Relaxed structures: Ga2PCl

In Ga2PCl, every P atom was replaced by N, As or Sb. Each began in the structure of Ga2PCl, and the atoms and the lattice relaxed within its symmetry.

Ga2AsCl (P-6m2), held on the lattice of Ga2PCl, relaxed in rev-vdW-DF2 (VASP):
{"group": "P-6m2", "cell": {"a": 3.858, "c": 17.911}, "sites": [["As", "2g", 0, 0, 0.3703], ["Cl", "2h", "1/3", "2/3", 0.1931], ["Ga", "2g", 0, 0, 0.1102], ["Ga", "2h", "1/3", "2/3", 0.4246]]}
